Relaxed structures: YSi2

In YSi2, every Y atom was replaced by La or Er. Each began in the structure of YSi2, and the atoms and the lattice relaxed within its symmetry.

YSi2 (I41/amd), relaxed in PBEsol+U (VASP):
{"group": "I4_1/amd", "origin": 2, "cell": {"a": 3.911, "c": 14.694}, "sites": [["Si", "8e", 0, 0.25, 0.7935], ["Y", "4b", 0, 0.25, 0.375]]}

YSi2 (I41/amd), relaxed in rMS-RPBEl (VASP):
{"group": "I4_1/amd", "origin": 2, "cell": {"a": 3.946, "c": 14.871}, "sites": [["Si", "8e", 0, 0.25, 0.7934], ["Y", "4b", 0, 0.25, 0.375]]}

YSi2 (I41/amd), relaxed in rev-vdW-DF2 (CP2K):
{"group": "I4_1/amd", "origin": 2, "cell": {"a": 3.933, "c": 14.895}, "sites": [["Si", "8e", 0, 0.25, 0.7937], ["Y", "4b", 0, 0.25, 0.375]]}

LaSi2 (I41/amd), relaxed in PBEsol+U (VASP):
{"group": "I4_1/amd", "origin": 2, "cell": {"a": 4.281, "c": 13.773}, "sites": [["La", "4b", 0, 0.25, 0.375], ["Si", "8e", 0, 0.25, 0.7899]]}

LaSi2 (I41/amd), relaxed in rMS-RPBEl (VASP):
{"group": "I4_1/amd", "origin": 2, "cell": {"a": 4.351, "c": 13.696}, "sites": [["La", "4b", 0, 0.25, 0.375], ["Si", "8e", 0, 0.25, 0.7896]]}

LaSi2 (I41/amd), relaxed in HISS (our DFT code):
{"group": "I4_1/amd", "origin": 2, "cell": {"a": 4.383, "c": 13.472}, "sites": [["La", "4b", 0, 0.25, 0.375], ["Si", "8e", 0, 0.25, 0.7891]]}

LaSi2 (I41/amd), relaxed in rev-vdW-DF2 (CP2K):
{"group": "I4_1/amd", "origin": 2, "cell": {"a": 4.367, "c": 13.796}, "sites": [["La", "4b", 0, 0.25, 0.375], ["Si", "8e", 0, 0.25, 0.7897]]}

ErSi2 (I41/amd), spin-polarized, relaxed in PBEsol (our DFT code):
{"group": "I4_1/amd", "origin": 2, "cell": {"a": 3.959, "c": 13.847}, "sites": [["Er", "4b", 0, 0.25, 0.375], ["Si", "8e", 0, 0.25, 0.7924]]}

ErSi2 (I41/amd), spin-polarized, relaxed in r2SCAN (VASP) (doubtful: it relaxed to a cell whose proportions differ from the given one's by over 8%):
{"group": "I4_1/amd", "origin": 2, "cell": {"a": 4.165, "c": 13.271}, "sites": [["Er", "4b", 0, 0.25, 0.375], ["Si", "8e", 0, 0.25, 0.7894]]}

ErSi2 (I41/amd), spin-polarized, relaxed in HISS (our DFT code) (doubtful: it relaxed to a cell whose proportions differ from the given one's by over 8%):
{"group": "I4_1/amd", "origin": 2, "cell": {"a": 4.185, "c": 13.408}, "sites": [["Er", "4b", 0, 0.25, 0.375], ["Si", "8e", 0, 0.25, 0.7906]]}

ErSi2 (I41/amd), spin-polarized, relaxed in HSE06 (our DFT code) (doubtful: it relaxed to a cell whose proportions differ from the given one's by over 8%):
{"group": "I4_1/amd", "origin": 2, "cell": {"a": 4.202, "c": 13.393}, "sites": [["Er", "4b", 0, 0.25, 0.375], ["Si", "8e", 0, 0.25, 0.7902]]}

LaSi2 (I41/amd), held on the lattice of YSi2, relaxed in PBEsol (our DFT code):
{"group": "I4_1/amd", "origin": 2, "cell": {"a": 3.912, "c": 14.682}, "sites": [["La", "4b", 0, 0.25, 0.375], ["Si", "8e", 0, 0.25, 0.7924]]}

LaSi2 (I41/amd), held on the lattice of YSi2, relaxed in PBEsol+U (VASP):
{"group": "I4_1/amd", "origin": 2, "cell": {"a": 3.911, "c": 14.694}, "sites": [["La", "4b", 0, 0.25, 0.375], ["Si", "8e", 0, 0.25, 0.7924]]}

LaSi2 (I41/amd), held on the lattice of YSi2, relaxed in rMS-RPBEl (VASP):
{"group": "I4_1/amd", "origin": 2, "cell": {"a": 3.946, "c": 14.87}, "sites": [["La", "4b", 0, 0.25, 0.375], ["Si", "8e", 0, 0.25, 0.7923]]}

LaSi2 (I41/amd), held on the lattice of YSi2, relaxed in r2SCAN (VASP):
{"group": "I4_1/amd", "origin": 2, "cell": {"a": 3.958, "c": 14.693}, "sites": [["La", "4b", 0, 0.25, 0.375], ["Si", "8e", 0, 0.25, 0.792]]}

LaSi2 (I41/amd), held on the lattice of YSi2, relaxed in HISS (our DFT code):
{"group": "I4_1/amd", "origin": 2, "cell": {"a": 3.908, "c": 14.869}, "sites": [["La", "4b", 0, 0.25, 0.375], ["Si", "8e", 0, 0.25, 0.7915]]}

LaSi2 (I41/amd), held on the lattice of YSi2, relaxed in HSE06 (our DFT code):
{"group": "I4_1/amd", "origin": 2, "cell": {"a": 3.914, "c": 14.953}, "sites": [["La", "4b", 0, 0.25, 0.375], ["Si", "8e", 0, 0.25, 0.7918]]}
